Relaxed structures: VZn2Ga

In VZn2Ga, a fraction x of the Zn atoms was replaced by Hg. Every composition used one cell of 8 atoms with 4 of these sites, and the atoms and the lattice relaxed.

VZn2Ga (P4/mmm), relaxed in PBEsol (our DFT code):
{"group": "P4/mmm", "cell": {"a": 3.737, "c": 3.861}, "sites": [["Ga", "1c", 0.5, 0.5, 0], ["V", "1a", 0, 0, 0], ["Zn", "2e", 0, 0.5, 0.5]]}

VZn2Ga (P4/mmm), relaxed in BEEF-vdW (VASP):
{"group": "P4/mmm", "cell": {"a": 3.811, "c": 3.953}, "sites": [["Ga", "1c", 0.5, 0.5, 0], ["V", "1a", 0, 0, 0], ["Zn", "2e", 0, 0.5, 0.5]]}

VZn2Ga (P4/mmm), relaxed in r2SCAN+SOC (our DFT code):
{"group": "P4/mmm", "cell": {"a": 3.755, "c": 3.883}, "sites": [["Ga", "1c", 0.5, 0.5, 0], ["V", "1a", 0, 0, 0], ["Zn", "2e", 0, 0.5, 0.5]]}

VZn2Ga (P4/mmm), relaxed in HSE06 (our DFT code):
{"group": "P4/mmm", "cell": {"a": 3.768, "c": 3.915}, "sites": [["Ga", "1c", 0.5, 0.5, 0], ["V", "1a", 0, 0, 0], ["Zn", "2e", 0, 0.5, 0.5]]}

VZn2Ga (P4/mmm), relaxed in LDA (SIESTA):
{"group": "P4/mmm", "cell": {"a": 3.688, "c": 3.824}, "sites": [["Ga", "1c", 0.5, 0.5, 0], ["V", "1a", 0, 0, 0], ["Zn", "2e", 0, 0.5, 0.5]]}

V2Zn3HgGa2 (Fmmm), relaxed in PBEsol (our DFT code):
{"group": "Fmmm", "cell": {"a": 7.583, "b": 7.658, "c": 7.983}, "sites": [["Ga", "8d", 0.25, 0, 0.25], ["Hg", "4b", 0, 0, 0.5], ["V", "8c", 0, 0.25, 0.25], ["Zn", "4a", 0, 0, 0], ["Zn", "8e", 0.25, 0.25, 0]]}

V2Zn3HgGa2 (Fmmm), relaxed in r2SCAN+SOC (our DFT code):
{"group": "Fmmm", "cell": {"a": 7.623, "b": 7.687, "c": 8.022}, "sites": [["Ga", "8d", 0.25, 0, 0.25], ["Hg", "4b", 0, 0, 0.5], ["V", "8c", 0, 0.25, 0.25], ["Zn", "4a", 0, 0, 0], ["Zn", "8e", 0.25, 0.25, 0]]}

V2Zn3HgGa2 (Fmmm), relaxed in HSE06 (our DFT code):
{"group": "Fmmm", "cell": {"a": 7.646, "b": 7.716, "c": 8.071}, "sites": [["Ga", "8d", 0.25, 0, 0.25], ["Hg", "4b", 0, 0, 0.5], ["V", "8c", 0, 0.25, 0.25], ["Zn", "4a", 0, 0, 0], ["Zn", "8e", 0.25, 0.25, 0]]}

V2Zn3HgGa2 (Fmmm), relaxed in LDA (SIESTA):
{"group": "Fmmm", "cell": {"a": 7.477, "b": 7.562, "c": 7.912}, "sites": [["Ga", "8d", 0.25, 0, 0.25], ["Hg", "4b", 0, 0, 0.5], ["V", "8c", 0, 0.25, 0.25], ["Zn", "4a", 0, 0, 0], ["Zn", "8e", 0.25, 0.25, 0]]}

VZnHgGa (Pmmm), relaxed in r2SCAN (our DFT code):
{"group": "Pmmm", "cell": {"a": 3.864, "b": 3.915, "c": 4.133}, "sites": [["Ga", "1f", 0.5, 0.5, 0], ["Hg", "1g", 0, 0.5, 0.5], ["V", "1a", 0, 0, 0], ["Zn", "1d", 0.5, 0, 0.5]]}

VZnHgGa (Pmmm), relaxed in PBEsol (our DFT code):
{"group": "Pmmm", "cell": {"a": 3.838, "b": 3.893, "c": 4.109}, "sites": [["Ga", "1f", 0.5, 0.5, 0], ["Hg", "1g", 0, 0.5, 0.5], ["V", "1a", 0, 0, 0], ["Zn", "1d", 0.5, 0, 0.5]]}

VZnHgGa (Pmmm), relaxed in BEEF-vdW (VASP):
{"group": "Pmmm", "cell": {"a": 3.937, "b": 3.979, "c": 4.218}, "sites": [["Ga", "1f", 0.5, 0.5, 0], ["Hg", "1g", 0, 0.5, 0.5], ["V", "1a", 0, 0, 0], ["Zn", "1d", 0.5, 0, 0.5]]}

VZnHgGa (Pmmm), relaxed in r2SCAN+SOC (our DFT code):
{"group": "Pmmm", "cell": {"a": 3.861, "b": 3.909, "c": 4.122}, "sites": [["Ga", "1f", 0.5, 0.5, 0], ["Hg", "1g", 0, 0.5, 0.5], ["V", "1a", 0, 0, 0], ["Zn", "1d", 0.5, 0, 0.5]]}

VZnHgGa (Pmmm), relaxed in HSE06 (our DFT code):
{"group": "Pmmm", "cell": {"a": 3.872, "b": 3.928, "c": 4.136}, "sites": [["Ga", "1f", 0.5, 0.5, 0], ["Hg", "1g", 0, 0.5, 0.5], ["V", "1a", 0, 0, 0], ["Zn", "1d", 0.5, 0, 0.5]]}

VZnHgGa (Pmmm), relaxed in LDA (SIESTA):
{"group": "Pmmm", "cell": {"a": 3.773, "b": 3.848, "c": 4.075}, "sites": [["Ga", "1f", 0.5, 0.5, 0], ["Hg", "1g", 0, 0.5, 0.5], ["V", "1a", 0, 0, 0], ["Zn", "1d", 0.5, 0, 0.5]]}

V2ZnHg3Ga2 (Fmmm), relaxed in PBEsol (our DFT code):
{"group": "Fmmm", "cell": {"a": 7.912, "b": 7.963, "c": 8.315}, "sites": [["Ga", "8c", 0, 0.25, 0.25], ["Hg", "4b", 0, 0, 0.5], ["Hg", "8e", 0.25, 0.25, 0], ["V", "8d", 0.25, 0, 0.25], ["Zn", "4a", 0, 0, 0]]}

V2ZnHg3Ga2 (Fmmm), relaxed in r2SCAN+SOC (our DFT code):
{"group": "Fmmm", "cell": {"a": 7.957, "b": 8.0, "c": 8.342}, "sites": [["Ga", "8c", 0, 0.25, 0.25], ["Hg", "4b", 0, 0, 0.5], ["Hg", "8e", 0.25, 0.25, 0], ["V", "8d", 0.25, 0, 0.25], ["Zn", "4a", 0, 0, 0]]}

V2ZnHg3Ga2 (Fmmm), relaxed in HSE06 (our DFT code):
{"group": "Fmmm", "cell": {"a": 7.968, "b": 8.023, "c": 8.375}, "sites": [["Ga", "8c", 0, 0.25, 0.25], ["Hg", "4b", 0, 0, 0.5], ["Hg", "8e", 0.25, 0.25, 0], ["V", "8d", 0.25, 0, 0.25], ["Zn", "4a", 0, 0, 0]]}

V2ZnHg3Ga2 (Fmmm), relaxed in LDA (SIESTA):
{"group": "Fmmm", "cell": {"a": 7.798, "b": 7.891, "c": 8.192}, "sites": [["Ga", "8c", 0, 0.25, 0.25], ["Hg", "4b", 0, 0, 0.5], ["Hg", "8e", 0.25, 0.25, 0], ["V", "8d", 0.25, 0, 0.25], ["Zn", "4a", 0, 0, 0]]}

VHg2Ga (P4/mmm), relaxed in r2SCAN (our DFT code):
{"group": "P4/mmm", "cell": {"a": 4.083, "c": 4.243}, "sites": [["Ga", "1c", 0.5, 0.5, 0], ["Hg", "2e", 0, 0.5, 0.5], ["V", "1a", 0, 0, 0]]}

VHg2Ga (P4/mmm), relaxed in PBEsol (our DFT code):
{"group": "P4/mmm", "cell": {"a": 4.054, "c": 4.202}, "sites": [["Ga", "1c", 0.5, 0.5, 0], ["Hg", "2e", 0, 0.5, 0.5], ["V", "1a", 0, 0, 0]]}

VHg2Ga (P4/mmm), relaxed in r2SCAN+SOC (our DFT code):
{"group": "P4/mmm", "cell": {"a": 4.076, "c": 4.216}, "sites": [["Ga", "1c", 0.5, 0.5, 0], ["Hg", "2e", 0, 0.5, 0.5], ["V", "1a", 0, 0, 0]]}

VHg2Ga (P4/mmm), relaxed in HSE06 (our DFT code):
{"group": "P4/mmm", "cell": {"a": 4.08, "c": 4.231}, "sites": [["Ga", "1c", 0.5, 0.5, 0], ["Hg", "2e", 0, 0.5, 0.5], ["V", "1a", 0, 0, 0]]}

VHg2Ga (P4/mmm), relaxed in LDA (SIESTA):
{"group": "P4/mmm", "cell": {"a": 4.014, "c": 4.103}, "sites": [["Ga", "1c", 0.5, 0.5, 0], ["Hg", "2e", 0, 0.5, 0.5], ["V", "1a", 0, 0, 0]]}
